Monoclinic ZrMoSe2Te2 from first principles

ZrMoSe2Te2 was derived from TiMoSe2Te2 (Pm; itself made from MoTe2 by substitution) by replacing Ti by Zr.

How was it computed?
Structure relaxed by PBE+D3(BJ) in the program VASP.

Computing times, on virtual CPUs of a shared server
Method | k-points | One run
PBE+D3(BJ) (VASP) | 5×9×2 | 2.5 min on 4 CPUs
revTPSS (VASP) | 5×9×2 | 4.7 min on 12 CPUs
One run is the wall time to compute the 12-atom cell from scratch, at fixed geometry with those k-points, plus any analysis of its bands, orbitals and charges, which differs between methods.

A machine-learned potential finds that this structure, once disturbed, distorts and gains at least 26 meV per atom. The density of states is a broadened average over interpolated bands, and can be 20% or more from the value at the Fermi level itself.

Where are the atoms?
The crystal is monoclinic (Pm). Its primitive cell in fractional coordinates:
a, b, c = 6.132, 3.538, 13.273 Å; α, β, γ = 90°, 82.32°, 90°
Zr 0.2696 0 0.0007
Zr 0.7454 0 0.5015
Se 0.5786 0 0.1217
Se 0.9638 0 0.8774
Se 0.8633 0.5 0.6304
Se 0.1116 0 0.3742
Mo 0.7727 0.5 0.0002
Mo 0.2183 0.5 0.4982
Te 0.4919 0.5 0.8523
Te 0.0506 0.5 0.1499
Te 0.3426 0 0.6395
Te 0.5916 0.5 0.3539

What does the calculation predict?
Formation energy (eV/atom): PBE+D3(BJ) gives −0.622
Volume per atom (Å³): PBE+D3(BJ) gives 23.78
Density of states within 0.4 eV of E_F (states/eV per atom): PBE+D3(BJ) gives 0.64

It has no band gap in PBE+D3(BJ).